Relaxed structures: AgGaO2

A uniaxial stress strained AgGaO2 along [0001]. Positive strain is tensile. The atoms and the rest of the lattice relaxed, so that the only stress is the imposed one.

AgGaO2 (R-3m), relaxed in LDA (GPAW):
{"group": "R-3m", "cell": {"a": 2.972, "c": 18.368}, "sites": [["Ag", "3a", 0, 0, 0], ["Ga", "3b", 0, 0, 0.5], ["O", "6c", 0, 0, 0.1115]]}

AgGaO2 (R-3m), relaxed in r2SCAN+D4 (VASP):
{"group": "R-3m", "cell": {"a": 2.977, "c": 18.59}, "sites": [["Ag", "3a", 0, 0, 0], ["Ga", "3b", 0, 0, 0.5], ["O", "6c", 0, 0, 0.1125]]}

AgGaO2 (R-3m), -1% uniaxial strain along [0001], relaxed in r2SCAN (VASP):
{"group": "R-3m", "cell": {"a": 2.998, "c": 18.448}, "sites": [["Ag", "3a", 0, 0, 0], ["Ga", "3b", 0, 0, 0.5], ["O", "6c", 0, 0, 0.1128]]}

AgGaO2 (R-3m), -1% uniaxial strain along [0001], relaxed in PBEsol (VASP):
{"group": "R-3m", "cell": {"a": 2.996, "c": 18.331}, "sites": [["Ag", "3a", 0, 0, 0], ["Ga", "3b", 0, 0, 0.5], ["O", "6c", 0, 0, 0.1124]]}

AgGaO2 (R-3m), -1% uniaxial strain along [0001], relaxed in LDA (GPAW):
{"group": "R-3m", "cell": {"a": 2.98, "c": 18.185}, "sites": [["Ag", "3a", 0, 0, 0], ["Ga", "3b", 0, 0, 0.5], ["O", "6c", 0, 0, 0.1117]]}

AgGaO2 (R-3m), -1% uniaxial strain along [0001], relaxed in r2SCAN+D4 (VASP):
{"group": "R-3m", "cell": {"a": 2.984, "c": 18.402}, "sites": [["Ag", "3a", 0, 0, 0], ["Ga", "3b", 0, 0, 0.5], ["O", "6c", 0, 0, 0.1127]]}

AgGaO2 (R-3m), -2% uniaxial strain along [0001], relaxed in r2SCAN (VASP):
{"group": "R-3m", "cell": {"a": 3.006, "c": 18.262}, "sites": [["Ag", "3a", 0, 0, 0], ["Ga", "3b", 0, 0, 0.5], ["O", "6c", 0, 0, 0.113]]}

AgGaO2 (R-3m), -2% uniaxial strain along [0001], relaxed in PBEsol (VASP):
{"group": "R-3m", "cell": {"a": 3.005, "c": 18.146}, "sites": [["Ag", "3a", 0, 0, 0], ["Ga", "3b", 0, 0, 0.5], ["O", "6c", 0, 0, 0.1127]]}

AgGaO2 (R-3m), -2% uniaxial strain along [0001], relaxed in LDA (GPAW):
{"group": "R-3m", "cell": {"a": 2.99, "c": 18.001}, "sites": [["Ag", "3a", 0, 0, 0], ["Ga", "3b", 0, 0, 0.5], ["O", "6c", 0, 0, 0.1119]]}

AgGaO2 (R-3m), -2% uniaxial strain along [0001], relaxed in r2SCAN+D4 (VASP):
{"group": "R-3m", "cell": {"a": 2.992, "c": 18.217}, "sites": [["Ag", "3a", 0, 0, 0], ["Ga", "3b", 0, 0, 0.5], ["O", "6c", 0, 0, 0.1129]]}

AgGaO2 (R-3m), -3% uniaxial strain along [0001], relaxed in r2SCAN (VASP):
{"group": "R-3m", "cell": {"a": 3.015, "c": 18.075}, "sites": [["Ag", "3a", 0, 0, 0], ["Ga", "3b", 0, 0, 0.5], ["O", "6c", 0, 0, 0.1132]]}

AgGaO2 (R-3m), -3% uniaxial strain along [0001], relaxed in PBEsol (VASP):
{"group": "R-3m", "cell": {"a": 3.014, "c": 17.96}, "sites": [["Ag", "3a", 0, 0, 0], ["Ga", "3b", 0, 0, 0.5], ["O", "6c", 0, 0, 0.1129]]}

AgGaO2 (R-3m), -3% uniaxial strain along [0001], relaxed in LDA (GPAW):
{"group": "R-3m", "cell": {"a": 3.0, "c": 17.818}, "sites": [["Ag", "3a", 0, 0, 0], ["Ga", "3b", 0, 0, 0.5], ["O", "6c", 0, 0, 0.1122]]}

AgGaO2 (R-3m), -3% uniaxial strain along [0001], relaxed in r2SCAN+D4 (VASP):
{"group": "R-3m", "cell": {"a": 3.0, "c": 18.031}, "sites": [["Ag", "3a", 0, 0, 0], ["Ga", "3b", 0, 0, 0.5], ["O", "6c", 0, 0, 0.1131]]}

AgGaO2 (R-3m), -3% uniaxial strain along [0001], other dimensions held, relaxed in r2SCAN (VASP):
{"group": "R-3m", "cell": {"a": 2.991, "c": 18.075}, "sites": [["Ag", "3a", 0, 0, 0], ["Ga", "3b", 0, 0, 0.5], ["O", "6c", 0, 0, 0.113]]}

AgGaO2 (R-3m), -3% uniaxial strain along [0001], other dimensions held, relaxed in PBEsol (VASP):
{"group": "R-3m", "cell": {"a": 2.988, "c": 17.96}, "sites": [["Ag", "3a", 0, 0, 0], ["Ga", "3b", 0, 0, 0.5], ["O", "6c", 0, 0, 0.1126]]}

AgGaO2 (R-3m), -3% uniaxial strain along [0001], other dimensions held, relaxed in LDA (GPAW):
{"group": "R-3m", "cell": {"a": 2.971, "c": 17.818}, "sites": [["Ag", "3a", 0, 0, 0], ["Ga", "3b", 0, 0, 0.5], ["O", "6c", 0, 0, 0.1118]]}

AgGaO2 (R-3m), -3% uniaxial strain along [0001], other dimensions held, relaxed in r2SCAN+D4 (VASP):
{"group": "R-3m", "cell": {"a": 2.977, "c": 18.031}, "sites": [["Ag", "3a", 0, 0, 0], ["Ga", "3b", 0, 0, 0.5], ["O", "6c", 0, 0, 0.1128]]}
